Crystal record: HfWV2O8 (Cmm2)

HfWV2O8 was derived from HfWTi2O8 (Cmm2; itself made from TiO2 by substitution) by replacing Ti by V.

Method
The geometry is from PBEsol (our DFT code, 420 eV cutoff) under symmetry constraints. Single-point runs followed with PBEsol+U (VASP; U = 4.2 eV on Ti d, U = 3.1 eV on V d). Values from the machine-learned potential PET-OMat-S follow a separate relaxation.

Computing times, on virtual CPUs of a shared Intel Xeon (Granite Rapids) server
Method | k-points | One run
PBEsol (our DFT code) | 7×7×5 | 89 s on 4 CPUs
PBEsol+U (VASP) | 7×7×5 | not given
PET-OMat-S | n/a | under 1 s on 1 CPU
One run is the wall time to compute the 12-atom cell from scratch, at fixed geometry with those k-points, plus any analysis of its bands, orbitals and charges, which differs between methods.

PBEsol often misses the gap of magnetic compounds like this one. Bulk HfWV2O8 was computed with parallel spins. At its relaxed geometry under PBEsol, the lower of two antiparallel starts ends within 15 meV per magnetic atom, so the true order is left open.

Properties
Property | Method and value
Formation energy (eV/atom) | PBEsol gives −2.582
Spin moment per atom (μB) | PBEsol gives 0.33, PBEsol+U gives 0.33
Volume per atom (Å³) | PBEsol gives 10.85, PET-OMat-S gives 11.67
Bulk modulus (GPa) | PET-OMat-S gives 199

It has no band gap in PBEsol, and the states at the Fermi level are mainly V d.

Stability
At 0 K, PET-OMat-S finds no imaginary vibration in a supercell of 48 atoms.

Structure
The crystal is orthorhombic (Cmm2). Its primitive cell in POSCAR format:
HfWV2O8
1.0
3.3307 -3.2742 0
-3.3307 -3.2742 0
0 0 -5.9709
O V Hf W
8 2 1 1
Direct
0.2957 0.2957 0.7413
0.8134 0.1866 0.99
0.1866 0.8134 0.99
0.7043 0.7043 0.7413
0.2936 0.2936 0.2676
0.7954 0.2046 0.5088
0.2046 0.7954 0.5088
0.7064 0.7064 0.2676
0.5 0.5 0.4926
0 0 0.2544
0.5 0.5 0.008
0 0 0.7298